Relaxed structures: NaTl2AlF6

One point defect at a time was put into NaTl2AlF6: Al vacancy; Tl-on-Al antisite. The perfect cell has 40 atoms. Its lattice was held, and the atoms relaxed.

NaTl2AlF6 (Fm-3m), relaxed in PBEsol:
{"group": "Fm-3m", "cell": {"a": 8.308}, "sites": [["Al", "4b", 0, 0, 0.5], ["F", "24e", 0, 0, 0.2796], ["Na", "4a", 0, 0, 0], ["Tl", "8c", 0.25, 0.25, 0.25]]}

NaTl2AlF6 (Fm-3m), relaxed in r2SCAN:
{"group": "Fm-3m", "cell": {"a": 8.309}, "sites": [["Al", "4b", 0, 0, 0.5], ["F", "24e", 0, 0, 0.2803], ["Na", "4a", 0, 0, 0], ["Tl", "8c", 0.25, 0.25, 0.25]]}

NaTl2AlF6 (Fm-3m), relaxed in r2SCAN+D3(BJ)-ATM:
{"group": "Fm-3m", "cell": {"a": 8.277}, "sites": [["Al", "4b", 0, 0, 0.5], ["F", "24e", 0, 0, 0.2797], ["Na", "4a", 0, 0, 0], ["Tl", "8c", 0.25, 0.25, 0.25]]}

A neutral Al vacancy in NaTl2AlF6 (Fm-3m), 40-atom cell, spin-polarized, relaxed in HSE06:
39
Lattice="0 -8.4174 0 0 0 8.4174 -8.4174 0 0" pbc="T T T"
Al -4.062 -8.324 0.017
F -3.991 -6.391 0.102
F -8.301 -6.046 0.137
Al -0.028 -4.257 0.076
F -5.828 -8.258 0.229
F -4.085 -1.684 0.158
F -1.877 -4.557 0.555
F -3.749 -8.049 1.854
F -4.557 -4.23 1.927
F -8.043 -4.076 1.855
Tl -6.602 -6.467 2.148
Tl -3.126 -5.862 2.068
Tl -2.039 -2.082 2.186
F -8.409 -0.069 2.387
Tl -6.117 -2.559 2.732
F -1.949 -4.827 3.394
F -4.168 -6.335 3.877
F -4.297 -2.072 3.852
F -6.542 -0.255 4.121
F 0.001 -1.957 4.158
Al -8.385 -0.104 4.215
F -1.771 -0.066 4.246
F -8.253 -6.724 4.28
Na -0.096 -4.383 4.307
Na -4.125 -0.008 4.3
F -6.424 -3.992 4.369
Tl -5.92 -5.912 6.025
F -8.308 -0.195 6.029
Tl -2.173 -6.248 6.147
Tl -2.245 -2.226 6.204
F -3.879 -4.273 6.285
Tl -6.338 -1.972 6.362
F -4.232 -8.298 6.647
F -0.399 -4.313 6.707
F -6.679 -4.08 8.133
F -2.282 -8.303 8.273
Na -4.432 -3.871 8.259
Na -0.021 -8.392 8.394
F -0.309 -2.475 8.409

A neutral Al vacancy in NaTl2AlF6 (Fm-3m), 40-atom cell, spin-polarized, relaxed in PBEsol:
39
Lattice="0 -8.3079 0 0 0 8.3079 -8.3079 0 0" pbc="T T T"
Al -4.035 -8.228 0.013
F -3.981 -6.311 0.076
F -8.214 -5.987 0.141
Al -0.029 -4.195 0.063
F -5.811 -8.182 0.233
F -4.048 -1.702 0.169
F -1.891 -4.469 0.537
F -3.729 -7.968 1.866
F -4.545 -4.189 1.921
F -7.943 -4.016 1.854
Tl -6.491 -6.354 2.105
Tl -3.072 -5.795 2.078
Tl -2.029 -2.057 2.16
F -8.289 -0.068 2.327
Tl -6.045 -2.476 2.678
F -1.97 -4.647 3.405
F -4.163 -2.093 3.831
F -4.132 -6.233 3.908
F -0.008 -1.948 4.107
F -6.419 -0.248 4.051
F -8.133 -6.593 4.211
Al -8.271 -0.09 4.153
Na -4.085 -0.023 4.244
F -1.773 -0.033 4.175
Na -0.079 -4.304 4.261
F -6.297 -3.946 4.351
Tl -5.826 -5.833 5.937
F -8.189 -0.179 5.962
Tl -2.141 -6.189 6.072
Tl -2.223 -2.179 6.101
F -3.809 -4.224 6.153
Tl -6.223 -1.986 6.262
F -4.209 -8.216 6.528
F -0.406 -4.251 6.583
F -6.563 -4.045 8.011
Na -4.312 -3.872 8.149
F -2.251 -8.202 8.162
F -0.293 -2.41 8.282
Na -8.291 -0.006 8.284

A neutral Al vacancy in NaTl2AlF6 (Fm-3m), 40-atom cell, spin-polarized, relaxed in r2SCAN:
39
Lattice="0 -8.3094 0 0 0 8.3094 -8.3094 0 0" pbc="T T T"
Al -4.043 -8.236 0.02
F -3.971 -6.317 0.092
F -8.223 -5.985 0.143
Al -0.023 -4.194 0.075
F -5.815 -8.173 0.197
F -4.07 -1.704 0.159
F -1.885 -4.469 0.503
F -3.783 -7.983 1.871
F -4.465 -4.163 1.934
F -7.988 -4.022 1.866
Tl -6.483 -6.337 2.114
Tl -3.045 -5.82 2.076
Tl -2.038 -2.061 2.154
F -8.287 -0.06 2.326
Tl -6.034 -2.487 2.638
F -1.956 -4.668 3.401
F -4.096 -6.237 3.908
F -4.224 -2.083 3.873
F -8.299 -1.931 4.104
F -6.432 -0.211 4.066
Al -8.275 -0.079 4.148
F -8.165 -6.585 4.195
Na -4.097 -0.016 4.25
F -1.776 -0.031 4.155
Na -0.08 -4.286 4.256
F -6.298 -3.977 4.27
Tl -5.873 -5.864 5.95
F -8.216 -0.159 5.953
Tl -2.131 -6.179 6.074
F -3.86 -4.216 6.149
Tl -2.232 -2.193 6.09
Tl -6.22 -2.021 6.248
F -4.172 -8.217 6.539
F -0.332 -4.241 6.588
F -6.549 -4.05 8.093
F -2.257 -8.209 8.22
Na -4.301 -3.89 8.156
F -0.275 -2.411 8.294
Na -8.287 -0.006 8.281

A neutral Al vacancy in NaTl2AlF6 (Fm-3m), 40-atom cell, spin-polarized, relaxed in r2SCAN+D3(BJ)-ATM:
39
Lattice="0 -8.277 0 0 0 8.277 -8.277 0 0" pbc="T T T"
Al -4.033 -8.209 0.023
F -3.961 -6.295 0.094
F -8.193 -5.966 0.139
Al -0.021 -4.176 0.076
F -5.804 -8.149 0.193
F -4.06 -1.709 0.163
F -1.881 -4.451 0.494
F -3.782 -7.96 1.873
F -4.435 -4.143 1.932
F -7.966 -4.007 1.867
Tl -6.45 -6.303 2.106
Tl -3.024 -5.807 2.076
Tl -2.032 -2.053 2.145
F -8.255 -0.054 2.31
Tl -6.007 -2.471 2.608
F -1.954 -4.643 3.403
F -4.084 -6.21 3.905
F -4.208 -2.079 3.863
F -6.404 -0.202 4.048
F -8.267 -1.921 4.088
Al -8.244 -0.072 4.13
F -1.777 -0.019 4.132
F -8.137 -6.547 4.173
Na -0.076 -4.258 4.238
F -6.265 -3.968 4.239
Na -4.087 -0.017 4.236
Tl -5.865 -5.851 5.931
F -8.187 -0.147 5.931
Tl -2.12 -6.155 6.052
F -3.857 -4.194 6.112
Tl -2.227 -2.186 6.054
Tl -6.187 -2.03 6.216
F -4.155 -8.192 6.512
F -0.315 -4.22 6.556
F -6.513 -4.036 8.079
Na -4.267 -3.89 8.124
F -2.248 -8.179 8.2
Na -8.247 -0.011 8.247
F -0.267 -2.396 8.263

A neutral Tl-on-Al antisite in NaTl2AlF6 (Fm-3m), 40-atom cell, relaxed in HSE06:
{"group": "Pm-3m", "cell": {"a": 8.417}, "sites": [["Al", "3d", 0, 0, 0.5], ["F", "6e", 0, 0, 0.2808], ["F", "6f", 0.2479, 0.5, 0.5], ["F", "12h", 0, 0.2155, 0.5], ["Na", "1a", 0, 0, 0], ["Na", "3c", 0, 0.5, 0.5], ["Tl", "1b", 0.5, 0.5, 0.5], ["Tl", "8g", 0.2461, 0.2461, 0.2461]]}

A neutral Tl-on-Al antisite in NaTl2AlF6 (Fm-3m), 40-atom cell, relaxed in PBEsol:
{"group": "Pm-3m", "cell": {"a": 8.308}, "sites": [["Al", "3d", 0, 0, 0.5], ["F", "6e", 0, 0, 0.2779], ["F", "6f", 0.2454, 0.5, 0.5], ["F", "12h", 0, 0.2189, 0.5], ["Na", "1a", 0, 0, 0], ["Na", "3c", 0, 0.5, 0.5], ["Tl", "1b", 0.5, 0.5, 0.5], ["Tl", "8g", 0.2466, 0.2466, 0.2466]]}

A neutral Tl-on-Al antisite in NaTl2AlF6 (Fm-3m), 40-atom cell, relaxed in r2SCAN:
{"group": "Pm-3m", "cell": {"a": 8.309}, "sites": [["Al", "3d", 0, 0, 0.5], ["F", "6e", 0, 0, 0.2786], ["F", "6f", 0.2455, 0.5, 0.5], ["F", "12h", 0, 0.2182, 0.5], ["Na", "1a", 0, 0, 0], ["Na", "3c", 0, 0.5, 0.5], ["Tl", "1b", 0.5, 0.5, 0.5], ["Tl", "8g", 0.2467, 0.2467, 0.2467]]}

A neutral Tl-on-Al antisite in NaTl2AlF6 (Fm-3m), 40-atom cell, relaxed in r2SCAN+D3(BJ)-ATM:
{"group": "Pm-3m", "cell": {"a": 8.277}, "sites": [["Al", "3d", 0, 0, 0.5], ["F", "6e", 0, 0, 0.2781], ["F", "6f", 0.245, 0.5, 0.5], ["F", "12h", 0, 0.2188, 0.5], ["Na", "1a", 0, 0, 0], ["Na", "3c", 0, 0.5, 0.5], ["Tl", "1b", 0.5, 0.5, 0.5], ["Tl", "8g", 0.2468, 0.2468, 0.2468]]}
